Computed properties of Cu2CaGeS2Te2 (P1)

This crystal was derived from Cu2CdGeS2Te2 (C2) by replacing Cd by Zn, then replacing Zn by Ca.

VASP relaxed the cell in r2SCAN, with PBE PAW potentials (S, Ca_sv, Cu, Ge_d, Te), a 500 eV cutoff, Gaussian smearing of 0.1 eV. That geometry also served for the hybrid HSE06 (VASP). A copy was also relaxed with PBEsol (VASP).

Computing times, on virtual CPUs of a shared AMD EPYC server
Method | k-points | One run
r2SCAN (VASP) | 7×7×7 | not given
r2SCAN (GPAW) | 7×7×7 | 13 min on 8 CPUs
PBEsol (VASP) | 7×7×7 | not given
HSE06 (VASP) | 4×4×4 | not given
One run is the wall time to compute the 8-atom cell from scratch, at fixed geometry with those k-points, plus any analysis of its bands, orbitals and charges, which differs between methods.

An atom moved by 0.9 Å as the cell relaxed, so its bonds may not be those that it was built with. Spin-orbit coupling is left out of the properties listed below, though the crystal holds Te. The formation energy's elemental references include the S8 molecule.

Property | Method and value
Band gap (eV) | r2SCAN gives 0.97, HSE06 gives 1.64, PBEsol gives 0.70
Formation energy (eV/atom) | r2SCAN gives −0.662, PBEsol gives −0.561
Volume per atom (Å³) | r2SCAN gives 24.27, PBEsol gives 23.39
Harmonic-mean electron mass (m_e) | r2SCAN gives 1.162, PBEsol gives 1.043
Harmonic-mean hole mass (m_e) | r2SCAN gives 0.38, PBEsol gives 0.33

In r2SCAN the gap is indirect; the valence edge is mainly Cu d and Te p.

At 0 K, the machine-learned potential SevenNet-l3i5 finds no imaginary vibration in a supercell of 64 atoms.

Triclinic, P1 (No. 1), with a = 5.908 Å, b = 6.137 Å, c = 6.446 Å, α = 111.2°, β = 113.9°, γ = 92.6°
S (0.081, 0.564, 0.690), (0.390, 0.435, 0.248)
Cu (0.758, 0.734, 0.496), (0.291, 0.329, 0.509)
Ge (0.019, 0.475, 0.978)
Ca (0.429, 0.971, 0.088)
Te (0.624, 0.118, 0.729), (0.964, 0.874, 0.261)